Relaxed structures: Cs2S

In Cs2S, every S atom was replaced by Se or Te. Each began in the structure of Cs2S, and the atoms and the lattice relaxed within its symmetry.

Cs2S (Fm-3m), relaxed in HSE06 (VASP):
{"group": "Fm-3m", "cell": {"a": 8.17}, "sites": [["Cs", "8c", 0.25, 0.25, 0.25], ["S", "4a", 0, 0, 0]]}

Cs2S (Fm-3m), relaxed in PBEsol (Quantum ESPRESSO):
{"group": "Fm-3m", "cell": {"a": 7.996}, "sites": [["Cs", "8c", 0.25, 0.25, 0.25], ["S", "4a", 0, 0, 0]]}

Cs2S (Fm-3m), relaxed in AM05 (ABINIT):
{"group": "Fm-3m", "cell": {"a": 8.144}, "sites": [["Cs", "8c", 0.25, 0.25, 0.25], ["S", "4a", 0, 0, 0]]}

Cs2S (Fm-3m), relaxed in MS0 (VASP):
{"group": "Fm-3m", "cell": {"a": 8.184}, "sites": [["Cs", "8c", 0.25, 0.25, 0.25], ["S", "4a", 0, 0, 0]]}

Cs2S (Fm-3m), relaxed in r2SCAN+D3(BJ) (VASP):
{"group": "Fm-3m", "cell": {"a": 8.108}, "sites": [["Cs", "8c", 0.25, 0.25, 0.25], ["S", "4a", 0, 0, 0]]}

Cs2S (Fm-3m), relaxed in WC (SIESTA):
{"group": "Fm-3m", "cell": {"a": 7.978}, "sites": [["Cs", "8c", 0.25, 0.25, 0.25], ["S", "4a", 0, 0, 0]]}

Cs2Se (Fm-3m), relaxed in HSE06 (VASP):
{"group": "Fm-3m", "cell": {"a": 8.454}, "sites": [["Cs", "8c", 0.25, 0.25, 0.25], ["Se", "4a", 0, 0, 0]]}

Cs2Se (Fm-3m), relaxed in PBEsol (Quantum ESPRESSO):
{"group": "Fm-3m", "cell": {"a": 8.28}, "sites": [["Cs", "8c", 0.25, 0.25, 0.25], ["Se", "4a", 0, 0, 0]]}

Cs2Se (Fm-3m), relaxed in AM05 (ABINIT):
{"group": "Fm-3m", "cell": {"a": 8.428}, "sites": [["Cs", "8c", 0.25, 0.25, 0.25], ["Se", "4a", 0, 0, 0]]}

Cs2Se (Fm-3m), relaxed in MS0 (VASP):
{"group": "Fm-3m", "cell": {"a": 8.474}, "sites": [["Cs", "8c", 0.25, 0.25, 0.25], ["Se", "4a", 0, 0, 0]]}

Cs2Se (Fm-3m), relaxed in r2SCAN+D3(BJ) (VASP):
{"group": "Fm-3m", "cell": {"a": 8.386}, "sites": [["Cs", "8c", 0.25, 0.25, 0.25], ["Se", "4a", 0, 0, 0]]}

Cs2Se (Fm-3m), relaxed in WC (SIESTA):
{"group": "Fm-3m", "cell": {"a": 8.263}, "sites": [["Cs", "8c", 0.25, 0.25, 0.25], ["Se", "4a", 0, 0, 0]]}

Cs2Te (Fm-3m), relaxed in HSE06 (VASP):
{"group": "Fm-3m", "cell": {"a": 8.962}, "sites": [["Cs", "8c", 0.25, 0.25, 0.25], ["Te", "4a", 0, 0, 0]]}

Cs2Te (Fm-3m), relaxed in AM05 (ABINIT):
{"group": "Fm-3m", "cell": {"a": 8.933}, "sites": [["Cs", "8c", 0.25, 0.25, 0.25], ["Te", "4a", 0, 0, 0]]}

Cs2Te (Fm-3m), relaxed in MS0 (VASP):
{"group": "Fm-3m", "cell": {"a": 8.993}, "sites": [["Cs", "8c", 0.25, 0.25, 0.25], ["Te", "4a", 0, 0, 0]]}

Cs2Te (Fm-3m), relaxed in r2SCAN+D3(BJ) (VASP):
{"group": "Fm-3m", "cell": {"a": 8.899}, "sites": [["Cs", "8c", 0.25, 0.25, 0.25], ["Te", "4a", 0, 0, 0]]}

Cs2Te (Fm-3m), relaxed in WC (SIESTA):
{"group": "Fm-3m", "cell": {"a": 8.769}, "sites": [["Cs", "8c", 0.25, 0.25, 0.25], ["Te", "4a", 0, 0, 0]]}

Cs2Se (Fm-3m), held on the lattice of Cs2S, relaxed in HSE06 (VASP):
{"group": "Fm-3m", "cell": {"a": 8.17}, "sites": [["Cs", "8c", 0.25, 0.25, 0.25], ["Se", "4a", 0, 0, 0]]}

Cs2Se (Fm-3m), held on the lattice of Cs2S, relaxed in PBEsol (Quantum ESPRESSO):
{"group": "Fm-3m", "cell": {"a": 7.996}, "sites": [["Cs", "8c", 0.25, 0.25, 0.25], ["Se", "4a", 0, 0, 0]]}

Cs2Se (Fm-3m), held on the lattice of Cs2S, relaxed in AM05 (ABINIT):
{"group": "Fm-3m", "cell": {"a": 8.144}, "sites": [["Cs", "8c", 0.25, 0.25, 0.25], ["Se", "4a", 0, 0, 0]]}

Cs2Se (Fm-3m), held on the lattice of Cs2S, relaxed in MS0 (VASP):
{"group": "Fm-3m", "cell": {"a": 8.185}, "sites": [["Cs", "8c", 0.25, 0.25, 0.25], ["Se", "4a", 0, 0, 0]]}

Cs2Se (Fm-3m), held on the lattice of Cs2S, relaxed in r2SCAN+D3(BJ) (VASP):
{"group": "Fm-3m", "cell": {"a": 8.108}, "sites": [["Cs", "8c", 0.25, 0.25, 0.25], ["Se", "4a", 0, 0, 0]]}

Cs2Se (Fm-3m), held on the lattice of Cs2S, relaxed in WC (SIESTA):
{"group": "Fm-3m", "cell": {"a": 7.978}, "sites": [["Cs", "8c", 0.25, 0.25, 0.25], ["Se", "4a", 0, 0, 0]]}
